Computed properties of HfRuPdGa (I-4m2)

The starting structure is a calculated one from the Alexandria database (agm005182180).

How was it computed?
The geometry is from r2SCAN (our DFT code, 500 eV cutoff) under symmetry constraints. Single-point runs followed with the hybrid HSE06 (our DFT code). Values from PBEsol (our DFT code) and the machine-learned potential PET-OMAD-S follow a separate relaxation.

Computing times, on virtual CPUs of a shared AMD EPYC server
Method | k-points | One run
r2SCAN (our DFT code) | 12×12×12 | 88 s on 1 CPU
r2SCAN (VASP) | 12×12×12 | not given
PBEsol (our DFT code) | 12×12×12 | 57 s on 1 CPU
r2SCAN+rVV10 (our DFT code) | 12×12×12 | 53 s on 1 CPU
OFR2 (VASP) | 12×12×12 | not given
HSE06 (our DFT code) | 11×11×11 | 73 s on 8 CPUs
HSEsol (our DFT code) | 11×11×11 | 66 s on 8 CPUs
PET-OMAD-S | n/a | under 1 s on 1 CPU
One run is the wall time to compute the 4-atom cell from scratch, at fixed geometry with those k-points, plus any analysis of its bands, orbitals and charges, which differs between methods.

The Fermi velocity is from interpolated bands, which at times puts it 10 to 20% too low. HSE06 tends to make a metal's bands too wide and its moments too large, so a GGA is often nearer to measurement. The density of states is a broadened average over interpolated bands, and can be 20% or more from the value at the Fermi level itself.

What does the calculation predict?
Formation energy (eV/atom): r2SCAN gives −0.695, PBEsol gives −0.666, PET-OMAD-S gives −0.664
Volume per atom (Å³): r2SCAN gives 15.58, PBEsol gives 15.34, PET-OMAD-S gives 15.35
Bulk modulus (GPa): PBEsol gives 197, PET-OMAD-S gives 182
Density of states at E_F (states/eV per atom): r2SCAN gives 0.25, HSE06 gives 0.21, PBEsol gives 0.27
Shear modulus (GPa): PBEsol gives 73, PET-OMAD-S gives 60
Debye temperature from elasticity (K): PBEsol gives 327, PET-OMAD-S gives 298
Highest phonon at Γ (cm⁻¹): PBEsol gives 196, PET-OMAD-S gives 186
Mean Fermi velocity (10⁵ m/s): r2SCAN gives 7.2, HSE06 gives 8.6, PBEsol gives 6.8

It has no band gap in r2SCAN. It has none in HSE06 or HSEsol either.

What is known of its stability?
At 0 K, PBEsol finds no imaginary vibration at the zone centre.

Where are the atoms?
Tetragonal, I-4m2 (No. 119), with a = 4.227 Å, c = 6.977 Å
Ga 2b (0, 0, 1/2)
Ru 2c (0, 1/2, 1/4)
Pd 2d (1/2, 0, 1/4)
Hf 2a (0, 0, 0)